Computed properties of Ta2Mo2S7Se (Cm)

The starting structure is that of MoS2 (P6_3/mmc), with 1/2 of the Mo replaced by Ta and 1/8 of the S replaced by Se in one ordered arrangement.

Structure relaxed by r2SCAN+D3(BJ) in the program VASP. Also run on that structure: OFR2 (VASP). Relaxed separately: rev-vdW-DF2 (VASP).

Computing times, on virtual CPUs of a shared Intel Xeon server
Method | k-points | One run
r2SCAN+D3(BJ) (VASP) | 9×6×9 | not given
r2SCAN+D3(BJ) (GPAW) | 9×6×9 | 45 min on 8 CPUs
rev-vdW-DF2 (VASP) | 9×6×9 | not given
OFR2 (VASP) | 9×6×9 | not given
One run is the wall time to compute the 12-atom cell from scratch, at fixed geometry with those k-points, plus any analysis of its bands, orbitals and charges, which differs between methods.

The formation energy's elemental references include the S8 molecule. OFR2 is an orbital-free form of r2SCAN, made for metals, which takes the density's Laplacian in place of the kinetic energy density. The density of states is a broadened average over interpolated bands, and can be 20% or more from the value at the Fermi level itself.

Monoclinic, Cm (No. 8), with a = 25.198 Å, b = 3.272 Å, c = 5.676 Å, β = 102.9°
S 2a (0.8111, 0, 0.475), 2a (0.1876, 0, 0.518), 2a (0.9373, 0, 0.600), 2a (0.3124, 0, 0.983), 2a (0.6907, 0, 0.027), 2a (0.4361, 0, 0.105), 2a (0.5638, 0, 0.900)
Se 2a (0.0583, 0, 0.389)
Mo 2a (0.6268, 0, 0.288), 2a (0.8743, 0, 0.209)
Ta 2a (0.3742, 0, 0.703), 2a (0.1274, 0, 0.802)

Formation energy (eV/atom): r2SCAN+D3(BJ) gives −1.112, rev-vdW-DF2 gives −1.065
Volume per atom (Å³): r2SCAN+D3(BJ) gives 19.01, rev-vdW-DF2 gives 18.94
Density of states within 0.4 eV of E_F (states/eV per atom): r2SCAN+D3(BJ) gives 0.42, rev-vdW-DF2 gives 0.49, OFR2 gives 0.47

It has no band gap in r2SCAN+D3(BJ), and the states at the Fermi level are mainly Mo d and Ta d.